Monoclinic Ca4La3YZn4 from first principles

This crystal was modelled from CaLaZn (I4mm) by replacing 25% of the La by Y in an ordered pattern.

Method
The geometry is from r2SCAN (500 eV cutoff) under symmetry constraints. Values from the hybrid HISS+SOC and PBEsol follow a separate relaxation.

Computing times, on virtual CPUs of a shared AMD EPYC server
Method | k-points | One run
r2SCAN | 5×5×5 | 4.1 min on 1 CPU
PBEsol | 5×5×5 | 2.8 min on 1 CPU
r2SCAN+SOC | 5×5×5 | 2.4 min on 4 CPUs
HISS+SOC | 5×5×5 | 9.8 min on 16 CPUs
One run is the wall time to compute the 12-atom cell from scratch, at fixed geometry with those k-points, plus any analysis of its bands, orbitals and charges, which differs between methods.

HISS+SOC tends to make a metal's bands too wide and its moments too large, so a GGA is often nearer to measurement. HISS is a doubly range-separated hybrid on PBE, with exact exchange only at middle range. The density of states is a broadened average over interpolated bands, and can be 20% or more from the value at the Fermi level itself.

Structure
The crystal is monoclinic (Cm). Its primitive cell in extended XYZ format, in Å:
12
Lattice="-1.8274 -1.8274 -6.7484 -0.0009 7.3117 -0.0003 7.3117 -0.0009 -0.0003" pbc="T T T"
Ca 5.472 -1.815 -6.742
Ca 1.837 5.493 -6.698
Ca 7.295 3.639 -0.014
Ca 1.841 1.815 -6.742
Zn -0.042 0.047 -4.909
Zn 3.699 0.043 -4.834
Zn -0.047 3.61 -4.944
Zn 3.702 3.613 -4.909
Y 5.491 1.835 -3.177
La 1.823 1.838 -3.098
La 5.493 5.478 -3.098
La 1.821 5.477 -3.078

Properties
Property | r2SCAN | HISS+SOC | PBEsol
Formation energy (eV/atom) | −0.180 | n/a | −0.147
Volume per atom (Å³) | 30.07 | 31.22 | 28.43
Bulk modulus (GPa) | n/a | n/a | 33
Density of states within 0.4 eV of E_F (states/eV per atom) | 0.92 | 0.79 | 0.97
Shear modulus (GPa) | n/a | n/a | 22
Debye temperature from elasticity (K) | n/a | n/a | 238

It has no band gap in r2SCAN. It has none in HISS+SOC either.

Stability
At 0 K, r2SCAN finds no imaginary vibration at the zone centre. Its r2SCAN energy of mixing from CaLaZn and CaYZn in the I4mm structure is +8 meV/atom.